Monoclinic MgCd4STe4 from first principles

The starting structure is that of CdTe (F-43m), with 1/5 of the Te replaced by S and 1/5 of the Cd replaced by Mg in one ordered arrangement.

Structure relaxed by r2SCAN in our DFT code. Relaxed separately: PBE (our DFT code) and the machine-learned potential MACE-MPA-0.

Computing times, on virtual CPUs of a shared Intel Xeon (Granite Rapids) server
Method | k-points | One run
r2SCAN (our DFT code) | 6×6×6 | 2.6 min on 8 CPUs
r2SCAN (VASP) | 6×6×6 | not given
PBE (our DFT code) | 6×6×6 | 2.6 min on 4 CPUs
r2SCAN+D3(BJ) (our DFT code) | 6×6×6 | 4.1 min on 2 CPUs
MACE-MPA-0 | n/a | under 1 s on 1 CPU
One run is the wall time to compute the 10-atom cell from scratch, at fixed geometry with those k-points, plus any analysis of its bands, orbitals and charges, which differs between methods.

Spin-orbit coupling is left out of the properties listed below, though the crystal holds Te. The formation energy's elemental references include the S8 molecule.

The crystal is monoclinic (Cm). Its primitive cell in POSCAR format:
MgCd4STe4
1.0
0 -4.5342 0
-7.505 2.2671 0.0218
-2.0188 2.2671 -9.6097
Mg S Cd Te
1 1 4 4
Direct
0.1955 0.5972 0.7937
0.0033 0.7531 0.2535
0.0057 0.9875 0.0238
0.5862 0.7955 0.3768
0.8171 0.432 0.2022
0.3962 0.1879 0.6046
0.7945 0.1468 0.4422
0.4009 0.9392 0.8627
0.5963 0.5528 0.6398
0.2043 0.3579 0.0506

Mg has 4 Te at 2.78 Å.

Property | r2SCAN | PBE | MACE-MPA-0
Band gap (eV) | 1.35 | 0.81 | n/a
Formation energy (eV/atom) | −0.700 | −0.568 | −0.588
Volume per atom (Å³) | 32.72 | 33.58 | 33.95
Bulk modulus (GPa) | n/a | n/a | 37
Harmonic-mean electron mass (m_e) | 0.131 | 0.092 | n/a
Harmonic-mean hole mass (m_e) | 0.29 | 0.22 | n/a

In r2SCAN the gap is direct; the valence edge is mainly Te p; the conduction edge is mainly Cd s and Te s.

At 0 K, MACE-MPA-0 finds no imaginary vibration in a supercell of 40 atoms.